Relaxed structures: In4Al2P5Sb

A uniaxial stress strained In4Al2P5Sb along [001]. Positive strain is tensile. The atoms and the rest of the lattice relaxed, so that the only stress is the imposed one.

In4Al2P5Sb (Pm), -1.5% uniaxial strain along [001], relaxed in PBEsol (VASP):
{"group": "Pm", "cell": {"a": 7.198, "b": 4.138, "c": 9.953, "beta": 90.13}, "sites": [["Al", "1a", 0.6906, 0, 0.3282], ["Al", "1a", 0.9979, 0, 0.9952], ["In", "1a", 0.33, 0, 0.6871], ["In", "1b", 0.1405, 0.5, 0.3143], ["In", "1b", 0.5074, 0.5, 0.0151], ["In", "1b", 0.8312, 0.5, 0.6667], ["P", "1a", 0.6912, 0, 0.0916], ["P", "1a", 0.9922, 0, 0.7583], ["P", "1b", 0.1514, 0.5, 0.0605], ["P", "1b", 0.5042, 0.5, 0.7621], ["P", "1b", 0.8172, 0.5, 0.4102], ["Sb", "1a", 0.3463, 0, 0.4107]]}

In4Al2P5Sb (Pm), -3% uniaxial strain along [001], relaxed in PBEsol (VASP):
{"group": "Pm", "cell": {"a": 7.227, "b": 4.153, "c": 9.801, "beta": 90.14}, "sites": [["Al", "1a", 0.6909, 0, 0.3288], ["Al", "1a", 0.9989, 0, 0.9957], ["In", "1a", 0.3304, 0, 0.6877], ["In", "1b", 0.1393, 0.5, 0.3161], ["In", "1b", 0.5071, 0.5, 0.0172], ["In", "1b", 0.8308, 0.5, 0.6685], ["P", "1a", 0.6918, 0, 0.0901], ["P", "1a", 0.9929, 0, 0.7567], ["P", "1b", 0.1516, 0.5, 0.0594], ["P", "1b", 0.5036, 0.5, 0.7615], ["P", "1b", 0.8161, 0.5, 0.4098], ["Sb", "1a", 0.3466, 0, 0.4085]]}

In4Al2P5Sb (Pm), -4.5% uniaxial strain along [001], relaxed in PBEsol (VASP):
{"group": "Pm", "cell": {"a": 7.255, "b": 4.168, "c": 9.649, "beta": 90.16}, "sites": [["Al", "1a", 0.0001, 0, 0.9963], ["Al", "1a", 0.691, 0, 0.3294], ["In", "1a", 0.3308, 0, 0.6885], ["In", "1b", 0.138, 0.5, 0.3181], ["In", "1b", 0.507, 0.5, 0.0194], ["In", "1b", 0.8303, 0.5, 0.6705], ["P", "1a", 0.6926, 0, 0.0884], ["P", "1a", 0.9936, 0, 0.755], ["P", "1b", 0.152, 0.5, 0.0582], ["P", "1b", 0.503, 0.5, 0.7608], ["P", "1b", 0.8148, 0.5, 0.4093], ["Sb", "1a", 0.3467, 0, 0.4062]]}

In4Al2P5Sb (Pm), -4.5% uniaxial strain along [001], other dimensions held, relaxed in PBEsol (VASP):
{"group": "Pm", "cell": {"a": 7.172, "b": 4.124, "c": 9.649, "beta": 90.12}, "sites": [["Al", "1a", 0.0005, 0, 0.9957], ["Al", "1a", 0.6909, 0, 0.3291], ["In", "1a", 0.331, 0, 0.6881], ["In", "1b", 0.1371, 0.5, 0.3167], ["In", "1b", 0.5076, 0.5, 0.0195], ["In", "1b", 0.8306, 0.5, 0.6695], ["P", "1a", 0.6933, 0, 0.0891], ["P", "1a", 0.9933, 0, 0.7554], ["P", "1b", 0.1523, 0.5, 0.058], ["P", "1b", 0.5036, 0.5, 0.7618], ["P", "1b", 0.8138, 0.5, 0.4099], ["Sb", "1a", 0.3462, 0, 0.4071]]}
